Relaxed structures: MnNiO3

In MnNiO3, one Ni atom in 8 was replaced by Si, Co or Cd. All runs used one cell of 40 atoms, in which the atoms and the lattice relaxed.

Si substituting for Ni in MnNiO3 (R-3), 1 in 8, spin-polarized, relaxed in PBEsol (VASP):
40
Lattice="-0.0026 5.6006 4.4265 -4.8573 2.8105 -4.4365 -4.8482 -2.8022 4.4318" pbc="T T T"
Mn -4.852 2.805 -2.458
O -4.183 1.563 -1.06
O -4.109 4.003 -1.07
O -6.24 2.839 -1.047
Ni -7.288 1.386 -0.269
Ni -2.407 1.399 -0.265
Ni -4.861 5.626 -0.277
Si -4.854 2.803 0.202
O -3.307 2.773 1.045
O -8.056 0.145 1.142
O -0.941 1.348 1.15
O -5.663 1.478 1.064
O -5.593 4.172 1.055
O -5.556 6.91 1.14
O -3.179 0.116 1.171
O -8.011 2.698 1.164
O -3.366 5.593 1.164
Mn -4.813 0.002 2.035
Mn -7.297 4.175 2.025
Mn -2.448 4.232 2.027
Mn -7.28 1.407 2.397
Mn -2.424 1.391 2.408
Mn -4.847 5.606 2.394
O -6.33 0.064 3.235
O -1.742 2.895 3.235
O -6.485 5.451 3.231
O -4.15 -1.32 3.265
O -4.058 1.258 3.287
O -6.586 2.886 3.278
O -8.769 4.263 3.256
O -3.917 4.262 3.278
O -1.635 5.464 3.26
Ni -4.853 2.801 4.155
Ni -4.864 0.003 4.687
Ni -7.263 4.212 4.681
Ni -2.424 4.182 4.682
O -5.662 1.541 5.569
O -3.353 2.723 5.57
O -5.535 4.132 5.569
Mn -4.85 2.799 6.798

Co substituting for Ni in MnNiO3 (R-3), 1 in 8, spin-polarized, relaxed in PBEsol (VASP):
{"group": "R3", "cell": {"a": 9.678, "c": 13.372}, "sites": [["Co", "3a", 0, 0, 0.3556], ["Mn", "3a", 0, 0, 0.1527], ["Mn", "3a", 0, 0, 0.8467], ["Mn", "9b", 0.0004, 0.5003, 0.8463], ["Mn", "9b", 0.1667, 0.3336, 0.4869], ["Ni", "3a", 0, 0, 0.6467], ["Ni", "9b", 0.0001, 0.5001, 0.3534], ["Ni", "9b", 0.1664, 0.334, 0.9794], ["O", "9b", 0.0064, 0.6568, 0.2462], ["O", "9b", 0.0067, 0.1563, 0.246], ["O", "9b", 0.0097, 0.1833, 0.5795], ["O", "9b", 0.0165, 0.3399, 0.0871], ["O", "9b", 0.0167, 0.8398, 0.0868], ["O", "9b", 0.1566, 0.1501, 0.7539], ["O", "9b", 0.1606, 0.6755, 0.0876], ["O", "9b", 0.1733, 0.4903, 0.5798]]}

Cd substituting for Ni in MnNiO3 (R-3), 1 in 8, spin-polarized, relaxed in PBEsol (VASP):
{"group": "R3", "cell": {"a": 9.775, "c": 13.485}, "sites": [["Cd", "3a", 0, 0, 0.3677], ["Mn", "3a", 0, 0, 0.1527], ["Mn", "3a", 0, 0, 0.8464], ["Mn", "9b", 0.0037, 0.5015, 0.8455], ["Mn", "9b", 0.1693, 0.8299, 0.4889], ["Ni", "3a", 0, 0, 0.6451], ["Ni", "9b", 0.0005, 0.4991, 0.3544], ["Ni", "9b", 0.0044, 0.5034, 0.6449], ["O", "9b", 0.0018, 0.1594, 0.2409], ["O", "9b", 0.0059, 0.656, 0.247], ["O", "9b", 0.0095, 0.183, 0.5771], ["O", "9b", 0.0159, 0.8424, 0.0867], ["O", "9b", 0.0181, 0.3427, 0.0867], ["O", "9b", 0.1379, 0.676, 0.0888], ["O", "9b", 0.1534, 0.1488, 0.7549], ["O", "9b", 0.1743, 0.4908, 0.5802]]}
